Relaxed structures: CsAuS

In CsAuS, every S atom was replaced by O or Te. Each began in the structure of CsAuS, and the atoms and the lattice relaxed within its symmetry.

CsAuS (Cmcm), relaxed in BEEF-vdW (VASP):
{"group": "Cmcm", "cell": {"a": 7.174, "b": 8.657, "c": 7.152}, "sites": [["Au", "4a", 0, 0, 0], ["Cs", "4c", 0, 0.3741, 0.75], ["S", "4c", 0, 0.1768, 0.25]]}

CsAuS (Cmcm), relaxed in r2SCAN+rVV10 (our DFT code):
{"group": "Cmcm", "cell": {"a": 6.92, "b": 8.436, "c": 6.631}, "sites": [["Au", "4a", 0, 0, 0], ["Cs", "4c", 0, 0.377, 0.75], ["S", "4c", 0, 0.1923, 0.25]]}

CsAuO (Cmcm), relaxed in PBEsol (our DFT code):
{"group": "Cmcm", "cell": {"a": 5.767, "b": 10.583, "c": 5.849}, "sites": [["Au", "4a", 0, 0, 0], ["Cs", "4c", 0, 0.3098, 0.75], ["O", "4c", 0, 0.1305, 0.25]]}

CsAuTe (Cmcm), unstable to distortion according to a learned potential, relaxed in PBEsol+D3(BJ) (VASP):
{"group": "Cmcm", "cell": {"a": 7.219, "b": 8.744, "c": 7.026}, "sites": [["Au", "4a", 0, 0, 0], ["Cs", "4c", 0, 0.3638, 0.75], ["Te", "4c", 0, 0.215, 0.25]]}

CsAuTe (Cmcm), unstable to distortion according to a learned potential, relaxed in BEEF-vdW (VASP):
{"group": "Cmcm", "cell": {"a": 7.811, "b": 9.096, "c": 7.887}, "sites": [["Au", "4a", 0, 0, 0], ["Cs", "4c", 0, 0.3564, 0.75], ["Te", "4c", 0, 0.1941, 0.25]]}

CsAuTe (Cmcm), unstable to distortion according to a learned potential, relaxed in r2SCAN+rVV10 (our DFT code):
{"group": "Cmcm", "cell": {"a": 7.503, "b": 8.864, "c": 7.359}, "sites": [["Au", "4a", 0, 0, 0], ["Cs", "4c", 0, 0.3593, 0.75], ["Te", "4c", 0, 0.206, 0.25]]}
